Relaxed structures: Ag6InSn

In Ag6InSn, every Ag atom was replaced by Cu or Au. Each began in the structure of Ag6InSn, and the atoms and the lattice relaxed within its symmetry.

Ag6InSn (P-6m2), relaxed in PBEsol (VASP):
{"group": "P-6m2", "cell": {"a": 5.892, "c": 4.771}, "sites": [["Ag", "3j", 0.5033, 0.0066, 0], ["Ag", "3k", 0.3372, 0.1686, 0.5], ["In", "1a", 0, 0, 0], ["Sn", "1d", "1/3", "2/3", 0.5]]}

Cu6InSn (P-6m2), relaxed in PBEsol (VASP):
{"group": "P-6m2", "cell": {"a": 5.432, "c": 4.302}, "sites": [["Cu", "3j", 0.5102, 0.0204, 0], ["Cu", "3k", 0.3528, 0.1764, 0.5], ["In", "1a", 0, 0, 0], ["Sn", "1d", "1/3", "2/3", 0.5]]}

Au6InSn (P-6m2), unstable to distortion according to a learned potential, relaxed in r2SCAN (VASP):
{"group": "P-6m2", "cell": {"a": 5.905, "c": 4.968}, "sites": [["Au", "3j", 0.5019, 0.0037, 0], ["Au", "3k", 0.3332, 0.1666, 0.5], ["In", "1a", 0, 0, 0], ["Sn", "1d", "1/3", "2/3", 0.5]]}

Au6InSn (P-6m2), unstable to distortion according to a learned potential, relaxed in PBEsol (VASP):
{"group": "P-6m2", "cell": {"a": 5.877, "c": 4.862}, "sites": [["Au", "3j", 0.5022, 0.0044, 0], ["Au", "3k", 0.3339, 0.167, 0.5], ["In", "1a", 0, 0, 0], ["Sn", "1d", "1/3", "2/3", 0.5]]}

Cu6InSn (P-6m2), held on the lattice of Ag6InSn, relaxed in r2SCAN (VASP):
{"group": "P-6m2", "cell": {"a": 5.973, "c": 4.818}, "sites": [["Cu", "3j", 0.5246, 0.0492, 0], ["Cu", "3k", 0.3819, 0.1909, 0.5], ["In", "1a", 0, 0, 0], ["Sn", "1d", "1/3", "2/3", 0.5]]}

Cu6InSn (P-6m2), held on the lattice of Ag6InSn, relaxed in PBEsol (VASP):
{"group": "P-6m2", "cell": {"a": 5.892, "c": 4.771}, "sites": [["Cu", "3j", 0.522, 0.044, 0], ["Cu", "3k", 0.3767, 0.1884, 0.5], ["In", "1a", 0, 0, 0], ["Sn", "1d", "1/3", "2/3", 0.5]]}
